Crystal record: Sc4Zn3CdSn4 (Imm2)

Sc4Zn3CdSn4 was modelled from ScZnSn (P63/mmc) by replacing 25% of the Zn by Cd in an ordered pattern.

PBEsol: plane-wave DFT, gave the structure
HSEsol: hybrid DFT, relaxed for itself
PET-MAD-S 1.6: machine-learned potential, relaxed for itself
r2SCAN: meta-GGA DFT, relaxed for itself

Computing times, on virtual CPUs of a shared AMD EPYC server
Method | k-points | One run
PBEsol | 7×7×7 | 2.4 min on 1 CPU
r2SCAN | 7×7×7 | 1.9 min on 1 CPU
HSEsol | 7×7×7 | 85 s on 16 CPUs
PET-MAD-S 1.6 | n/a | under 1 s on 1 CPU
One run is the wall time to compute the 12-atom cell from scratch, at fixed geometry with those k-points, plus any analysis of its bands, orbitals and charges, which differs between methods.

HSEsol tends to make a metal's bands too wide and its moments too large, so a GGA is often nearer to measurement. HSEsol is HSE06's screened hybrid on PBEsol in place of PBE. The density of states is a broadened average over interpolated bands, and can be 20% or more from the value at the Fermi level itself.

The crystal is orthorhombic (Imm2). Its primitive cell in extended XYZ format, in Å:
12
Lattice="-4.6046 0 0 0 8.0483 0 -2.3023 -4.0242 -6.447" pbc="T T T"
Sc -4.605 7.995 -0.025
Sc -2.302 4.096 -0.024
Sc -2.302 3.971 -3.198
Sc -4.605 0.072 -3.199
Cd -2.302 -1.321 -4.835
Zn -4.605 2.653 -4.835
Zn -4.605 5.362 -1.667
Zn -2.302 1.338 -1.556
Sn -2.302 6.71 -1.623
Sn -4.605 2.686 -1.601
Sn -4.605 -2.784 -4.835
Sn -2.302 1.415 -4.835

Method | Formation energy (eV/atom) | Volume per atom (Å³) | Density of states within 0.4 eV of E_F (states/eV per atom)
PBEsol | −0.455 | 19.91 | 0.43
HSEsol | n/a | 19.94 | 0.33
PET-MAD-S 1.6 | −0.429 | 20.24 | n/a
r2SCAN | −0.431 | 20.48 | 0.40

It has no band gap in PBEsol, and the states at the Fermi level are mainly Sc d. It has none in HSEsol either.

At 0 K, PBEsol finds it unstable, with imaginary vibration at the zone centre (down to 33i cm⁻¹).